Computed properties of GeHfO4 (Cmmm)

This crystal was built from GeSiO4 (Cmmm; itself made from SiO2 by substitution) by replacing Si by Hf.

We optimised the atoms and lattice with plane-wave PBE in GPAW, keeping the symmetry. We then ran G0W0@PBE (VASP) and mBJ (VASP) on the result. For comparison we relaxed it with the machine-learned potential SevenNet-l3i5+D3(BJ).

Computing times, on virtual CPUs of a shared server
Method | k-points | One run
PBE (GPAW) | 6×6×9 | 84 s on 2 CPUs
mBJ (VASP) | 6×6×9 | not given
HSE06 (VASP) | 3×3×5 | not given
G0W0@PBE (VASP) | 3×3×4 | not given
SevenNet-l3i5+D3(BJ) | n/a | 1 s on 1 CPU
One run is the wall time to compute the 6-atom cell from scratch, at fixed geometry with those k-points, plus any analysis of its bands, orbitals and charges, which differs between methods.

The G0W0@PBE gap is rough, as its k-mesh is coarse.

Property | Method and value
Band gap (eV) | PBE gives 1.44, G0W0@PBE gives 3.06, mBJ gives 3.24
Formation energy (eV/atom) | PBE gives −2.453, SevenNet-l3i5+D3(BJ) gives −2.594
Volume per atom (Å³) | PBE gives 11.36, SevenNet-l3i5+D3(BJ) gives 11.07
Bulk modulus (GPa) | SevenNet-l3i5+D3(BJ) gives 219
Harmonic-mean electron mass (m_e) | PBE gives 0.320, mBJ gives 0.412
Harmonic-mean hole mass (m_e) | PBE gives 1.76, mBJ gives 2.07
Shear modulus (GPa) | SevenNet-l3i5+D3(BJ) gives 110

In PBE the gap is direct; the valence edge is mainly O p; the conduction edge is mainly Hf d and Ge s.

A sample of this composition has been made, with a cell that fits I41/a (quoted by Shwetha et al., 2014).

At 0 K, PBE finds no imaginary vibration at the zone centre.

The crystal is orthorhombic (Cmmm). Its primitive cell in extended XYZ format, in Å:
6
Lattice="3.2954 -3.3595 0 3.2954 3.3595 0 0 0 3.0781" pbc="T T T"
O 3.295 1.237 0
O 1.378 0 1.539
O 3.295 -1.237 0
O 5.213 0 1.539
Hf 0 0 0
Ge 3.295 0 1.539

Hf has 6 O at 2.07 to 2.12 Å; Ge has 6 O at 1.92 to 1.97 Å.